Relaxed structures: MoAgZn2

In MoAgZn2, every Ag atom was replaced by Mg or In. Each began in the structure of MoAgZn2, and the atoms and the lattice relaxed within its symmetry.

MoAgZn2 (P4/mmm), relaxed in PBEsol (our DFT code):
{"group": "P4/mmm", "cell": {"a": 2.686, "c": 8.124}, "sites": [["Ag", "1b", 0, 0, 0.5], ["Mo", "1a", 0, 0, 0], ["Zn", "2h", 0.5, 0.5, 0.248]]}

MoAgZn2 (P4/mmm), relaxed in WC (GPAW):
{"group": "P4/mmm", "cell": {"a": 2.691, "c": 8.143}, "sites": [["Ag", "1b", 0, 0, 0.5], ["Mo", "1a", 0, 0, 0], ["Zn", "2h", 0.5, 0.5, 0.2477]]}

MoAgZn2 (P4/mmm), relaxed in r2SCAN+SOC (our DFT code):
{"group": "P4/mmm", "cell": {"a": 2.7, "c": 8.207}, "sites": [["Ag", "1b", 0, 0, 0.5], ["Mo", "1a", 0, 0, 0], ["Zn", "2h", 0.5, 0.5, 0.2474]]}

MoAgZn2 (P4/mmm), relaxed in mBEEF (VASP):
{"group": "P4/mmm", "cell": {"a": 2.709, "c": 8.207}, "sites": [["Ag", "1b", 0, 0, 0.5], ["Mo", "1a", 0, 0, 0], ["Zn", "2h", 0.5, 0.5, 0.2486]]}

MoMgZn2 (P4/mmm), relaxed in PBEsol (our DFT code):
{"group": "P4/mmm", "cell": {"a": 2.712, "c": 8.303}, "sites": [["Mg", "1b", 0, 0, 0.5], ["Mo", "1a", 0, 0, 0], ["Zn", "2h", 0.5, 0.5, 0.2408]]}

MoMgZn2 (P4/mmm), relaxed in WC (GPAW):
{"group": "P4/mmm", "cell": {"a": 2.719, "c": 8.301}, "sites": [["Mg", "1b", 0, 0, 0.5], ["Mo", "1a", 0, 0, 0], ["Zn", "2h", 0.5, 0.5, 0.2408]]}

MoMgZn2 (P4/mmm), relaxed in r2SCAN+SOC (our DFT code):
{"group": "P4/mmm", "cell": {"a": 2.728, "c": 8.335}, "sites": [["Mg", "1b", 0, 0, 0.5], ["Mo", "1a", 0, 0, 0], ["Zn", "2h", 0.5, 0.5, 0.2412]]}

MoMgZn2 (P4/mmm), relaxed in mBEEF (VASP):
{"group": "P4/mmm", "cell": {"a": 2.742, "c": 8.259}, "sites": [["Mg", "1b", 0, 0, 0.5], ["Mo", "1a", 0, 0, 0], ["Zn", "2h", 0.5, 0.5, 0.2411]]}

MoInZn2 (P4/mmm), unstable to distortion according to a learned potential, relaxed in PBEsol (our DFT code):
{"group": "P4/mmm", "cell": {"a": 2.788, "c": 8.661}, "sites": [["In", "1b", 0, 0, 0.5], ["Mo", "1a", 0, 0, 0], ["Zn", "2h", 0.5, 0.5, 0.2212]]}

MoInZn2 (P4/mmm), unstable to distortion according to a learned potential, relaxed in WC (GPAW):
{"group": "P4/mmm", "cell": {"a": 2.791, "c": 8.67}, "sites": [["In", "1b", 0, 0, 0.5], ["Mo", "1a", 0, 0, 0], ["Zn", "2h", 0.5, 0.5, 0.221]]}

MoInZn2 (P4/mmm), unstable to distortion according to a learned potential, relaxed in r2SCAN+SOC (our DFT code):
{"group": "P4/mmm", "cell": {"a": 2.806, "c": 8.731}, "sites": [["In", "1b", 0, 0, 0.5], ["Mo", "1a", 0, 0, 0], ["Zn", "2h", 0.5, 0.5, 0.2207]]}

MoInZn2 (P4/mmm), unstable to distortion according to a learned potential, relaxed in mBEEF (VASP):
{"group": "P4/mmm", "cell": {"a": 2.782, "c": 8.813}, "sites": [["In", "1b", 0, 0, 0.5], ["Mo", "1a", 0, 0, 0], ["Zn", "2h", 0.5, 0.5, 0.2181]]}

MoMgZn2 (P4/mmm), held on the lattice of MoAgZn2, relaxed in r2SCAN (our DFT code):
{"group": "P4/mmm", "cell": {"a": 2.7, "c": 8.209}, "sites": [["Mg", "1b", 0, 0, 0.5], ["Mo", "1a", 0, 0, 0], ["Zn", "2h", 0.5, 0.5, 0.2437]]}

MoMgZn2 (P4/mmm), held on the lattice of MoAgZn2, relaxed in PBEsol (our DFT code):
{"group": "P4/mmm", "cell": {"a": 2.686, "c": 8.124}, "sites": [["Mg", "1b", 0, 0, 0.5], ["Mo", "1a", 0, 0, 0], ["Zn", "2h", 0.5, 0.5, 0.2437]]}

MoMgZn2 (P4/mmm), held on the lattice of MoAgZn2, relaxed in WC (GPAW):
{"group": "P4/mmm", "cell": {"a": 2.691, "c": 8.143}, "sites": [["Mg", "1b", 0, 0, 0.5], ["Mo", "1a", 0, 0, 0], ["Zn", "2h", 0.5, 0.5, 0.2436]]}

MoMgZn2 (P4/mmm), held on the lattice of MoAgZn2, relaxed in r2SCAN+SOC (our DFT code):
{"group": "P4/mmm", "cell": {"a": 2.7, "c": 8.207}, "sites": [["Mg", "1b", 0, 0, 0.5], ["Mo", "1a", 0, 0, 0], ["Zn", "2h", 0.5, 0.5, 0.2438]]}

MoMgZn2 (P4/mmm), held on the lattice of MoAgZn2, relaxed in mBEEF (VASP):
{"group": "P4/mmm", "cell": {"a": 2.701, "c": 8.154}, "sites": [["Mg", "1b", 0, 0, 0.5], ["Mo", "1a", 0, 0, 0], ["Zn", "2h", 0.5, 0.5, 0.2446]]}
